Relaxed structures: CaMnIn5

One point defect at a time was put into CaMnIn5: Ca vacancy; In vacancy (12-fold site); In vacancy (11-fold site). The perfect cell has 28 atoms. Its lattice was held, and the atoms relaxed.

CaMnIn5 (P4/mmm), spin-polarized, relaxed in r2SCAN:
{"group": "P4/mmm", "cell": {"a": 4.706, "c": 7.674}, "sites": [["Ca", "1a", 0, 0, 0], ["In", "1c", 0.5, 0.5, 0], ["In", "4i", 0, 0.5, 0.2977], ["Mn", "1b", 0, 0, 0.5]]}

CaMnIn5 (P4/mmm), spin-polarized, relaxed in PBEsol:
{"group": "P4/mmm", "cell": {"a": 4.602, "c": 7.609}, "sites": [["Ca", "1a", 0, 0, 0], ["In", "1c", 0.5, 0.5, 0], ["In", "4i", 0, 0.5, 0.3009], ["Mn", "1b", 0, 0, 0.5]]}

A neutral Ca vacancy in CaMnIn5 (P4/mmm), 28-atom cell, spin-polarized, relaxed in r2SCAN:
{"group": "I4/mmm", "cell": {"a": 6.655, "c": 30.695}, "sites": [["Ca", "2b", 0, 0, 0.5], ["Ca", "4e", 0, 0, 0.2495], ["In", "4c", 0, 0.5, 0], ["In", "4d", 0, 0.5, 0.25], ["In", "16m", 0.2405, 0.2405, 0.0708], ["In", "16m", 0.2478, 0.2478, 0.326], ["Mn", "4e", 0, 0, 0.125], ["Mn", "4e", 0, 0, 0.379]]}

A neutral Ca vacancy in CaMnIn5 (P4/mmm), 28-atom cell, spin-polarized, relaxed in PBEsol:
{"group": "I4/mmm", "cell": {"a": 6.509, "c": 30.434}, "sites": [["Ca", "2b", 0, 0, 0.5], ["Ca", "4e", 0, 0, 0.2501], ["In", "4c", 0, 0.5, 0], ["In", "4d", 0, 0.5, 0.25], ["In", "16m", 0.2423, 0.2423, 0.0721], ["In", "16m", 0.249, 0.249, 0.3265], ["Mn", "4e", 0, 0, 0.1245], ["Mn", "4e", 0, 0, 0.378]]}

A neutral In vacancy (12-fold site) in CaMnIn5 (P4/mmm), 28-atom cell, spin-polarized, relaxed in r2SCAN:
{"group": "I4/mmm", "cell": {"a": 6.655, "c": 30.695}, "sites": [["Ca", "4c", 0, 0.5, 0], ["Ca", "4d", 0, 0.5, 0.25], ["In", "2b", 0, 0, 0.5], ["In", "4e", 0, 0, 0.2498], ["In", "16m", 0.2455, 0.2455, 0.0748], ["In", "16m", 0.2497, 0.2497, 0.175], ["Mn", "8g", 0, 0.5, 0.1249]]}

A neutral In vacancy (12-fold site) in CaMnIn5 (P4/mmm), 28-atom cell, spin-polarized, relaxed in PBEsol:
{"group": "I4/mmm", "cell": {"a": 6.509, "c": 30.434}, "sites": [["Ca", "4c", 0, 0.5, 0], ["Ca", "4d", 0, 0.5, 0.25], ["In", "2b", 0, 0, 0.5], ["In", "4e", 0, 0, 0.2497], ["In", "16m", 0.2463, 0.2463, 0.0753], ["In", "16m", 0.2498, 0.2498, 0.3256], ["Mn", "8g", 0, 0.5, 0.125]]}

A neutral In vacancy (11-fold site) in CaMnIn5 (P4/mmm), 28-atom cell, spin-polarized, relaxed in r2SCAN:
27
Lattice="-4.7056 4.7056 0 -4.7056 -4.7056 0 4.7056 0 15.3476" pbc="T T T"
Ca -4.706 -4.673 0.056
In -2.373 -2.353 0.072
Ca -4.706 -0.033 0.056
In -2.332 2.353 0.072
In -7.058 0 2.25
In -2.353 0 2.25
In -4.706 2.353 2.291
Mn -4.706 -0.035 3.768
Mn 0 0.035 3.768
In -4.706 -2.353 5.278
In -7.058 0 5.334
In -2.353 0 5.334
In -4.706 2.353 5.376
In -2.363 -2.353 7.629
In -2.343 2.353 7.629
Ca -4.706 -0.006 7.664
Ca 0 0.006 7.664
In 0 -2.353 9.96
In -2.353 0 9.96
In 2.353 0 9.96
In 0 2.353 9.992
Mn -4.706 0.006 11.53
Mn 0 -0.006 11.53
In 0 -2.353 13.124
In -2.353 0 13.087
In 2.353 0 13.087
In 0 2.353 13.138

A neutral In vacancy (11-fold site) in CaMnIn5 (P4/mmm), 28-atom cell, spin-polarized, relaxed in PBEsol:
27
Lattice="-4.6024 4.6024 0 -4.6024 -4.6024 0 4.6024 0 15.217" pbc="T T T"
Ca -4.602 -4.564 0.067
In -2.312 -2.301 0.051
Ca -4.602 -0.038 0.067
In -2.29 2.301 0.051
In -6.904 0 2.286
In -2.301 0 2.286
In -4.602 2.301 2.282
Mn -4.602 0.043 3.775
Mn 0 -0.043 3.775
In -4.602 -2.301 5.052
In -6.904 0 5.296
In -2.301 0 5.296
In -4.602 2.301 5.347
In -2.306 -2.301 7.575
Ca -4.602 -0.027 7.591
Ca 0 0.027 7.591
In -2.296 2.301 7.575
In 0 -2.301 9.894
In -2.301 0 9.903
In 2.301 0 9.903
In 0 2.301 9.92
Mn -4.602 0.003 11.427
Mn 0 -0.003 11.427
In 0 -2.301 12.978
In -2.301 0 12.953
In 2.301 0 12.953
In 0 2.301 12.99
